Computed properties of Al8C2S3O5 (P1)

This crystal was modelled from Al4CO4 (Cmc21) by replacing 37.5% of the O by S in an ordered pattern.

How was it computed?
We optimised the atoms and lattice with plane-wave HSE06 in VASP. We then ran mBJ (VASP) on the result. For comparison we relaxed it with r2SCAN (VASP).

Computing times, on virtual CPUs of a shared Intel Xeon server
Method | k-points | One run
HSE06 (VASP) | 3×3×2 | 6 min on 16 CPUs
r2SCAN (VASP) | 4×4×2 | 3.1 min on 2 CPUs
mBJ (VASP) | 4×4×2 | 7.3 min on 1 CPU
r2SCAN0 (VASP) | 2×2×1 | 4.7 min on 1 CPU
One run is the wall time to compute the 18-atom cell from scratch, at fixed geometry with those k-points, plus any analysis of its bands, orbitals and charges, which differs between methods. Semilocal runs correct the energies, forces and stresses of HSE06 (VASP) for a coarse k-mesh, and a single run's time leaves them out.

The formation energy's elemental references include diamond-cubic C and the S8 molecule. The HSE06 k-mesh is coarse, which can put its gap about 0.05 eV off.

Where are the atoms?
The crystal is triclinic (P1). Its primitive cell in POSCAR format:
Al8C2S3O5
1.0
3.1262 -4.6114 0.0154
2.9015 4.4601 0.0663
0.129 0.0542 9.5363
C O S Al
2 5 3 8
Direct
0.839 0.1995 0.6709
0.175 0.8065 0.1798
0.8064 0.1878 0.3446
0.4831 0.5579 0.7218
0.1484 0.3241 0.9667
0.7969 0.6753 0.4669
0.6744 0.8728 0.9706
0.1738 0.842 0.8243
0.5782 0.4399 0.1559
0.3151 0.0901 0.499
0.8971 0.0402 0.4977
0.0155 0.9671 0.0293
0.6494 0.4186 0.6049
0.3441 0.6457 0.0525
0.9026 0.5616 0.3039
0.1395 0.3984 0.7807
0.4529 0.0668 0.2834
0.6086 0.9057 0.7885

What does the calculation predict?
Method | Band gap (eV) | Formation energy (eV/atom) | Volume per atom (Å³) | Harmonic-mean electron mass (m_e)
HSE06 | 3.65 | −1.756 | 14.47 | n/a
r2SCAN | 2.98 | −1.868 | 14.47 | 0.401
mBJ | 3.98 | n/a | n/a | n/a

In HSE06 the gap is indirect. The machine-learned potential MACE-MPA-0 has no result, as it relaxes the crystal to another structure.

What is known of its stability?
Its HSE06 energy of mixing from Al4CO4 and Al4CS4 in the Cmc21 structure is +100 meV/atom.